Relaxed structures: InGaPAs

One point defect at a time was put into InGaPAs: As vacancy (next to 1 Ga and 3 In); P-on-As antisite (next to 1 Ga and 3 In). The perfect cell has 36 atoms. Its lattice was held, and the atoms relaxed.

InGaPAs (Cm), relaxed in PBE:
{"group": "Cm", "cell": {"a": 13.695, "b": 4.126, "c": 11.732, "beta": 115.19}, "sites": [["As", "2a", 0.1577, 0, 0.696], ["As", "2a", 0.1741, 0, 0.2182], ["As", "2a", 0.3366, 0.5, 0.5249], ["Ga", "2a", 0.0003, 0, 0.4838], ["Ga", "2a", 0.1646, 0.5, 0.3326], ["Ga", "2a", 0.3392, 0, 0.1761], ["In", "2a", 0.1652, 0.5, 0.8407], ["In", "2a", 0.3366, 0, 0.6624], ["In", "2a", 0.4954, 0.5, 0.0063], ["P", "2a", 0.0039, 0.5, 0.3709], ["P", "2a", 0.3315, 0.5, 0.0595], ["P", "2a", 0.4949, 0, 0.8787]]}

A neutral As vacancy (next to 1 Ga and 3 In) in InGaPAs (Cm), 36-atom cell, relaxed in PBE:
35
Lattice="6.8474 -6.1896 -0.0045 -6.8474 -6.1896 0.0045 4.9868 0 -10.6195" pbc="T T T"
P 4.386 -10.346 -9.31
P 4.386 -2.033 -9.31
P 4.622 -6.19 -9.145
In 8.684 -7.88 -8.945
In 2.045 -6.19 -8.857
In 8.684 -4.5 -8.945
As 1.321 -8.402 -7.465
As 1.321 -3.977 -7.465
In 5.544 -10.32 -7.035
In 5.544 -2.059 -7.035
In 6.148 -6.19 -6.947
As 4.93 -8.204 -5.617
As -2.144 -6.19 -5.619
As 4.93 -4.175 -5.617
Ga 2.423 -8.243 -5.215
Ga 2.423 -4.136 -5.215
Ga 9.058 -6.19 -5.106
P 1.751 -6.19 -4.033
P 1.782 -10.273 -3.924
P 1.782 -2.106 -3.924
Ga -0.668 -6.19 -3.576
Ga -0.617 -10.294 -3.519
Ga -0.617 -2.085 -3.519
As -1.314 -8.236 -2.299
As 5.549 -6.19 -2.308
As -1.314 -4.143 -2.299
Ga 3.028 -6.19 -1.94
Ga 3.079 -10.325 -1.847
Ga 3.079 -2.054 -1.847
P 2.547 -8.232 -0.667
P 2.547 -4.147 -0.667
P -4.195 -6.19 -0.579
In 0.04 -8.226 -0.018
In -6.723 -6.19 -0.041
In 0.04 -4.153 -0.018

A neutral P-on-As antisite (next to 1 Ga and 3 In) in InGaPAs (Cm), 36-atom cell, relaxed in PBE:
36
Lattice="6.8474 -6.1896 -0.0045 -6.8474 -6.1896 0.0045 4.9868 0 -10.6195" pbc="T T T"
P 4.435 -10.323 -9.326
P 4.472 -6.19 -9.319
P 4.435 -2.056 -9.326
In 8.762 -8.207 -8.893
In 1.947 -6.19 -8.923
In 8.762 -4.172 -8.893
As 1.313 -8.26 -7.392
P 8.162 -6.19 -7.393
As 1.313 -4.12 -7.392
In 5.543 -10.318 -7.037
In 5.611 -6.19 -7.04
In 5.543 -2.061 -7.037
As 4.866 -8.245 -5.585
As -2.007 -6.19 -5.579
As 4.866 -4.135 -5.585
Ga 9.228 -6.19 -5.204
Ga 2.413 -8.247 -5.142
Ga 2.413 -4.132 -5.142
P 1.798 -10.319 -3.953
P 1.798 -2.06 -3.953
P 1.791 -6.19 -3.939
Ga -0.593 -10.315 -3.535
Ga -0.607 -6.19 -3.535
Ga -0.593 -2.064 -3.535
As -1.297 -8.255 -2.317
As 5.55 -6.19 -2.321
As -1.297 -4.125 -2.317
Ga 3.08 -10.317 -1.872
Ga 3.073 -6.19 -1.864
Ga 3.08 -2.062 -1.872
P 2.6 -8.251 -0.617
P -4.238 -6.19 -0.624
P 2.6 -4.128 -0.617
In 0.084 -8.257 -0.063
In -6.753 -6.19 -0.061
In 0.084 -4.122 -0.063
